Relaxed structures: HfNbO4

One point defect at a time was put into HfNbO4: Nb vacancy; Hf vacancy. The perfect cell has 24 atoms. Its lattice was held, and the atoms relaxed.

HfNbO4 (P-421m), relaxed in r2SCAN (VASP):
{"group": "P-42_1m", "cell": {"a": 4.81, "c": 6.304}, "sites": [["Hf", "2c", 0, 0.5, 0.1244], ["Nb", "2c", 0, 0.5, 0.621], ["O", "4e", 0.195, 0.695, 0.8723], ["O", "4e", 0.1967, 0.6967, 0.3814]]}

HfNbO4 (P-421m), relaxed in PBEsol (VASP):
{"group": "P-42_1m", "cell": {"a": 4.809, "c": 6.247}, "sites": [["Hf", "2c", 0, 0.5, 0.1253], ["Nb", "2c", 0, 0.5, 0.6223], ["O", "4e", 0.1958, 0.6958, 0.8713], ["O", "4e", 0.1987, 0.6987, 0.3829]]}

A neutral Nb vacancy in HfNbO4 (P-421m), 24-atom cell, relaxed in r2SCAN (VASP):
23
Lattice="-4.8101 4.8101 0 -4.8101 -4.8101 0 4.8101 0 6.304" pbc="T T T"
Hf -2.405 0 0.646
O -3.875 -1.47 0.808
O -5.748 1.467 0.848
O -0.935 1.47 0.808
O -3.872 3.343 0.848
Hf -7.215 0 0.923
O -3.48 -3.735 2.159
O -6.14 -1.075 2.159
Nb -4.81 -2.405 2.39
O -1.468 -0.937 2.461
O -3.342 0.937 2.461
Nb -4.81 2.405 2.543
O -0.896 -3.301 3.876
O 0.896 -1.509 3.876
O -3.852 -1.447 3.886
Nb -2.405 0 3.932
O -0.958 1.447 3.886
O -1.488 -0.917 5.425
O -3.322 0.917 5.425
Hf 0 -2.405 5.496
O 1.405 1 5.638
Hf 0 2.405 5.592
O -1.405 3.81 5.638

A neutral Nb vacancy in HfNbO4 (P-421m), 24-atom cell, relaxed in PBEsol (VASP):
23
Lattice="-4.8087 4.8087 0 -4.8087 -4.8087 0 4.8087 0 6.2473" pbc="T T T"
Hf -2.404 0 0.634
O -3.871 -1.467 0.81
O -5.747 1.466 0.847
O -0.938 1.467 0.81
O -3.87 3.343 0.847
Hf -7.213 0 0.916
O -3.478 -3.735 2.151
O -6.139 -1.074 2.151
Nb -4.809 -2.404 2.369
O -1.464 -0.94 2.437
O -3.345 0.94 2.437
Nb -4.809 2.404 2.51
O -0.899 -3.304 3.844
O 0.899 -1.505 3.844
O -3.848 -1.444 3.85
Nb -2.404 0 3.895
O -0.961 1.444 3.85
Hf 0 -2.404 5.444
O -1.487 -0.918 5.378
O -3.322 0.917 5.378
Hf 0 2.404 5.539
O 1.405 0.999 5.569
O -1.405 3.809 5.569

A neutral Hf vacancy in HfNbO4 (P-421m), 24-atom cell, relaxed in r2SCAN (VASP):
23
Lattice="-4.8101 4.8101 0 -4.8101 -4.8101 0 4.8101 0 6.304" pbc="T T T"
O -3.886 -1.481 0.804
Hf -7.215 0 0.85
Hf -2.405 0 0.765
O -0.924 1.481 0.804
O -5.791 1.424 1.019
O -3.829 3.386 1.019
Nb -4.81 2.405 2.204
O -3.383 -3.832 2.391
O -6.237 -0.978 2.391
O -1.445 -0.96 2.406
O -3.365 0.96 2.406
Nb -4.81 -2.405 2.497
O -3.77 -1.365 3.671
O -1.04 1.365 3.671
O -0.959 -3.364 3.93
O 0.959 -1.446 3.93
Nb -2.405 0 3.954
Nb 2.405 0 4.107
Hf 0 -2.405 5.501
O -1.492 -0.913 5.45
O -3.319 0.913 5.45
O 1.513 0.892 5.457
O -1.513 3.918 5.457
